Relaxed structures: Ta2Nb4VN7

The amount of S in Ta2Nb4VN7 was varied, by putting it in place of one N atom (site 4 of 4) in cells of 56 and 14 atoms. In each cell the atoms and the lattice relaxed.

Ta2Nb4VN7 (P-6m2), relaxed in mBEEF (VASP):
{"group": "P-6m2", "cell": {"a": 2.911, "c": 19.807}, "sites": [["N", "1c", "1/3", "2/3", 0], ["N", "2h", "1/3", "2/3", 0.1454], ["N", "2h", "1/3", "2/3", 0.289], ["N", "2h", "1/3", "2/3", 0.4342], ["Nb", "2i", "2/3", "1/3", 0.0724], ["Nb", "2i", "2/3", "1/3", 0.3623], ["Ta", "2i", "2/3", "1/3", 0.2173], ["V", "1f", "2/3", "1/3", 0.5]]}

Ta2Nb4VN7 (P-6m2), relaxed in r2SCAN+D3(BJ)-ATM (our DFT code):
{"group": "P-6m2", "cell": {"a": 2.918, "c": 19.882}, "sites": [["N", "1c", "1/3", "2/3", 0], ["N", "2h", "1/3", "2/3", 0.1456], ["N", "2h", "1/3", "2/3", 0.2893], ["N", "2h", "1/3", "2/3", 0.4351], ["Nb", "2i", "2/3", "1/3", 0.0725], ["Nb", "2i", "2/3", "1/3", 0.3627], ["Ta", "2i", "2/3", "1/3", 0.2175], ["V", "1f", "2/3", "1/3", 0.5]]}

S substituting for N (site 4 of 4) in Ta2Nb4VN7 (P-6m2), 3.57% S, relaxed in r2SCAN (our DFT code):
{"group": "P3m1", "cell": {"a": 5.878, "c": 20.013}, "sites": [["N", "1a", 0, 0, 0.1443], ["N", "1a", 0, 0, 0.2867], ["N", "1a", 0, 0, 0.5699], ["N", "1a", 0, 0, 0.7123], ["N", "1a", 0, 0, 0.8549], ["N", "1a", 0, 0, 0.9995], ["N", "3d", 0, 0.5, 0.9995], ["N", "3d", 0.0001, 0.5001, 0.5672], ["N", "3d", 0.0054, 0.5027, 0.4343], ["N", "3d", 0.5, 0, 0.8549], ["N", "3d", 0.5001, 0.0003, 0.1443], ["N", "3d", 0.5003, 0.0006, 0.7121], ["N", "3d", 0.5008, 0.0017, 0.2866], ["Nb", "1c", "2/3", "1/3", 0.0714], ["Nb", "1c", "2/3", "1/3", 0.362], ["Nb", "1c", "2/3", "1/3", 0.6388], ["Nb", "1c", "2/3", "1/3", 0.9274], ["Nb", "3d", 0.1661, 0.3323, 0.6393], ["Nb", "3d", 0.1667, 0.3333, 0.9274], ["Nb", "3d", 0.1667, 0.3334, 0.0714], ["Nb", "3d", 0.172, 0.3439, 0.359], ["S", "1a", 0, 0, 0.4384], ["Ta", "1c", "2/3", "1/3", 0.2157], ["Ta", "1c", "2/3", "1/3", 0.7834], ["Ta", "3d", 0.1663, 0.3326, 0.2154], ["Ta", "3d", 0.1667, 0.3334, 0.7835], ["V", "1c", "2/3", "1/3", 0.5006], ["V", "3d", 0.1784, 0.3568, 0.5033]]}

S substituting for N (site 4 of 4) in Ta2Nb4VN7 (P-6m2), 3.57% S, relaxed in PBEsol (our DFT code):
{"group": "P3m1", "cell": {"a": 5.846, "c": 19.885}, "sites": [["N", "1a", 0, 0, 0.1441], ["N", "1a", 0, 0, 0.2872], ["N", "1a", 0, 0, 0.5693], ["N", "1a", 0, 0, 0.712], ["N", "1a", 0, 0, 0.855], ["N", "1a", 0, 0, 0.9995], ["N", "3d", 0, 0.5, 0.855], ["N", "3d", 0.005, 0.5025, 0.4344], ["N", "3d", 0.5, 0, 0.9995], ["N", "3d", 0.5001, 0.0002, 0.1441], ["N", "3d", 0.5002, 0.0003, 0.5672], ["N", "3d", 0.5002, 0.0004, 0.7119], ["N", "3d", 0.501, 0.002, 0.2869], ["Nb", "1c", "2/3", "1/3", 0.0714], ["Nb", "1c", "2/3", "1/3", 0.3621], ["Nb", "1c", "2/3", "1/3", 0.6387], ["Nb", "1c", "2/3", "1/3", 0.9275], ["Nb", "3d", 0.1662, 0.3324, 0.6392], ["Nb", "3d", 0.1667, 0.3333, 0.9275], ["Nb", "3d", 0.1667, 0.3334, 0.0714], ["Nb", "3d", 0.1719, 0.3438, 0.3592], ["S", "1a", 0, 0, 0.4384], ["Ta", "1c", "2/3", "1/3", 0.2157], ["Ta", "1c", "2/3", "1/3", 0.7833], ["Ta", "3d", 0.1663, 0.3326, 0.2155], ["Ta", "3d", 0.1667, 0.3334, 0.7834], ["V", "1c", "2/3", "1/3", 0.5005], ["V", "3d", 0.1781, 0.3561, 0.5032]]}

S substituting for N (site 4 of 4) in Ta2Nb4VN7 (P-6m2), 3.57% S, relaxed in r2SCAN+D3(BJ)-ATM (our DFT code):
{"group": "P3m1", "cell": {"a": 5.866, "c": 19.979}, "sites": [["N", "1a", 0, 0, 0.1443], ["N", "1a", 0, 0, 0.2868], ["N", "1a", 0, 0, 0.5697], ["N", "1a", 0, 0, 0.7122], ["N", "1a", 0, 0, 0.8549], ["N", "1a", 0, 0, 0.9995], ["N", "3d", 0, 0.5, 0.9995], ["N", "3d", 0.0053, 0.5026, 0.4343], ["N", "3d", 0.5, 0, 0.8549], ["N", "3d", 0.5, 0, 0.5672], ["N", "3d", 0.5001, 0.0003, 0.1443], ["N", "3d", 0.5003, 0.0005, 0.7121], ["N", "3d", 0.5009, 0.0018, 0.2867], ["Nb", "1c", "2/3", "1/3", 0.0714], ["Nb", "1c", "2/3", "1/3", 0.362], ["Nb", "1c", "2/3", "1/3", 0.6388], ["Nb", "1c", "2/3", "1/3", 0.9274], ["Nb", "3d", 0.1662, 0.3323, 0.6393], ["Nb", "3d", 0.1667, 0.3333, 0.9274], ["Nb", "3d", 0.1667, 0.3334, 0.0714], ["Nb", "3d", 0.1719, 0.3439, 0.3591], ["S", "1a", 0, 0, 0.4384], ["Ta", "1c", "2/3", "1/3", 0.2157], ["Ta", "1c", "2/3", "1/3", 0.7834], ["Ta", "3d", 0.1663, 0.3326, 0.2155], ["Ta", "3d", 0.1667, 0.3334, 0.7834], ["V", "1c", "2/3", "1/3", 0.5006], ["V", "3d", 0.1783, 0.3565, 0.5033]]}

S substituting for N (site 4 of 4) in Ta2Nb4VN7 (P-6m2), 3.57% S, relaxed in HSE06 (our DFT code):
{"group": "P3m1", "cell": {"a": 5.841, "c": 19.924}, "sites": [["N", "1a", 0, 0, 0.1435], ["N", "1a", 0, 0, 0.2875], ["N", "1a", 0, 0, 0.5693], ["N", "1a", 0, 0, 0.7118], ["N", "1a", 0, 0, 0.8552], ["N", "1a", 0, 0, 0.9999], ["N", "3d", 0, 0.5, 0.9999], ["N", "3d", 0.0003, 0.5002, 0.5668], ["N", "3d", 0.006, 0.503, 0.4344], ["N", "3d", 0.5, 0, 0.8552], ["N", "3d", 0.5002, 0.0003, 0.1436], ["N", "3d", 0.5004, 0.0007, 0.7116], ["N", "3d", 0.501, 0.002, 0.2875], ["Nb", "1c", "2/3", "1/3", 0.0715], ["Nb", "1c", "2/3", "1/3", 0.3624], ["Nb", "1c", "2/3", "1/3", 0.6387], ["Nb", "1c", "2/3", "1/3", 0.9276], ["Nb", "3d", 0.1662, 0.3323, 0.6393], ["Nb", "3d", 0.1667, 0.3333, 0.9276], ["Nb", "3d", 0.1667, 0.3334, 0.0714], ["Nb", "3d", 0.172, 0.3439, 0.3593], ["S", "1a", 0, 0, 0.4385], ["Ta", "1c", "2/3", "1/3", 0.2157], ["Ta", "1c", "2/3", "1/3", 0.7831], ["Ta", "3d", 0.1663, 0.3326, 0.2155], ["Ta", "3d", 0.1667, 0.3334, 0.7833], ["V", "1c", "2/3", "1/3", 0.5002], ["V", "3d", 0.1784, 0.3569, 0.503]]}

S substituting for N (site 4 of 4) in Ta2Nb4VN7 (P-6m2), 14.3% S, relaxed in r2SCAN (our DFT code):
14
Lattice="2.9665 0 0 -1.4833 2.5691 0 0 0 20.4441" pbc="T T T"
Nb 1.483 0.856 1.387
N 0 1.713 2.846
Ta 1.483 0.856 4.263
N 0 1.713 5.675
Nb 1.483 0.856 7.142
S 0 1.713 8.91
V 1.483 0.856 10.5
N 0 1.713 11.783
Nb 1.483 0.856 13.206
N 0 1.713 14.665
Ta 1.483 0.856 16.085
N 0 1.713 17.511
Nb 1.483 0.856 18.958
N 0 1.713 20.398

S substituting for N (site 4 of 4) in Ta2Nb4VN7 (P-6m2), 14.3% S, relaxed in PBEsol (our DFT code):
14
Lattice="2.9482 0 0 -1.4741 2.5532 0 0 0 20.314" pbc="T T T"
Nb 1.474 0.851 1.379
N 0 1.702 2.824
Ta 1.474 0.851 4.239
N 0 1.702 5.643
Nb 1.474 0.851 7.102
S 0 1.702 8.857
V 1.474 0.851 10.428
N 0 1.702 11.706
Nb 1.474 0.851 13.118
N 0 1.702 14.566
Ta 1.474 0.851 15.981
N 0 1.702 17.403
Nb 1.474 0.851 18.839
N 0 1.702 20.269

S substituting for N (site 4 of 4) in Ta2Nb4VN7 (P-6m2), 14.3% S, relaxed in mBEEF (VASP):
14
Lattice="2.9523 0 0 -1.4762 2.5568 0 0 0 20.3286" pbc="T T T"
Nb 1.476 0.852 1.378
N 0 1.705 2.827
Ta 1.476 0.852 4.237
N 0 1.705 5.637
Nb 1.476 0.852 7.098
S 0 1.705 8.847
V 1.476 0.852 10.444
N 0 1.705 11.729
Nb 1.476 0.852 13.138
N 0 1.705 14.587
Ta 1.476 0.852 15.997
N 0 1.705 17.413
Nb 1.476 0.852 18.851
N 0 1.705 20.282

S substituting for N (site 4 of 4) in Ta2Nb4VN7 (P-6m2), 14.3% S, relaxed in r2SCAN+D3(BJ)-ATM (our DFT code):
14
Lattice="2.96 0 0 -1.48 2.5635 0 0 0 20.4043" pbc="T T T"
Nb 1.48 0.854 1.385
N 0 1.709 2.842
Ta 1.48 0.854 4.256
N 0 1.709 5.667
Nb 1.48 0.854 7.13
S 0 1.709 8.894
V 1.48 0.854 10.477
N 0 1.709 11.757
Nb 1.48 0.854 13.179
N 0 1.709 14.635
Ta 1.48 0.854 16.053
N 0 1.709 17.477
Nb 1.48 0.854 18.921
N 0 1.709 20.359
